Crystal record: Y4Co4InGa (C2)

This crystal was built from Y2Co2Ga (C2/c) by replacing 50% of the Ga by In in an ordered pattern.

Structure relaxed by r2SCAN in our DFT code. Relaxed separately: the hybrid HSE06 (our DFT code) and PBEsol (our DFT code).

Computing times, on virtual CPUs of a shared AMD EPYC server
Method | k-points | One run
r2SCAN (our DFT code) | 7×7×5 | 5.3 min on 2 CPUs
PBEsol (our DFT code) | 7×7×5 | 2 min on 2 CPUs
MS-B86bl (VASP) | 7×7×5 | not given
r2SCAN+rVV10 (our DFT code) | 7×7×5 | 2.9 min on 2 CPUs
HSE06 (our DFT code) | 7×7×5 | 3.6 min on 16 CPUs
PBEsol+DMFT (w2dynamics) | 8×8×4 | not given
One run is the wall time to compute the 10-atom cell from scratch, at fixed geometry with those k-points, plus any analysis of its bands, orbitals and charges, which differs between methods. DMFT's k-points and times are for primitive cells, which can have fewer atoms, and one run covers its bands and all the iterations of its loop.

r2SCAN tends to overstate a metal's moments. HSE06 tends to make a metal's bands too wide and its moments too large, so a GGA is often nearer to measurement. Bulk Y4Co4InGa was computed with parallel spins. At its relaxed geometry under PBEsol, the lower of two antiparallel starts ends within 15 meV per magnetic atom, so the true order is left open. That test may not hold for r2SCAN, which finds much larger moments.

data_Y4Co4InGa
_symmetry_space_group_name_H-M 'C2'
_symmetry_Int_Tables_number 5
_cell_length_a 9.489
_cell_length_b 5.426
_cell_length_c 7.719
_cell_angle_alpha 90
_cell_angle_beta 104.72
_cell_angle_gamma 90
loop_
_atom_site_label
_atom_site_fract_x
_atom_site_fract_y
_atom_site_fract_z
Co1 0.1434 0.3429 0.2629
Co2 0.3478 0.148 0.2527
In1 0 0.6465 0
Ga1 0 0.3672 0.5
Y1 0.3535 0.6533 0.1092
Y2 0.3532 0.3489 0.5992

At 0 K, PBEsol finds no imaginary vibration at the zone centre. Its r2SCAN energy of mixing from Y2Co2Ga and Y2Co2In in the C2/c structure is +6 meV/atom.

Property | Method and value
Formation energy (eV/atom) | r2SCAN gives −0.289, PBEsol gives −0.371
Spin moment per atom (μB) | r2SCAN gives 0.19, HSE06 gives 0.57, PBEsol gives 0.10
Volume per atom (Å³) | r2SCAN gives 19.22, PBEsol gives 18.41
Bulk modulus (GPa) | r2SCAN gives 80, PBEsol gives 99

It has no band gap in r2SCAN. It has none in HSE06 either. OFR2 in the program VASP has no result, as it failed a test of convergence. Dynamical mean-field theory (PBEsol+DMFT in w2dynamics; U = 7.3 eV and J = 0.88 eV on Co d) describes the paramagnet at 600 K. Such results depend on U and J. The paramagnet is a Fermi liquid. It has a mass enhancement of 1.4 and no large unscreened d moment.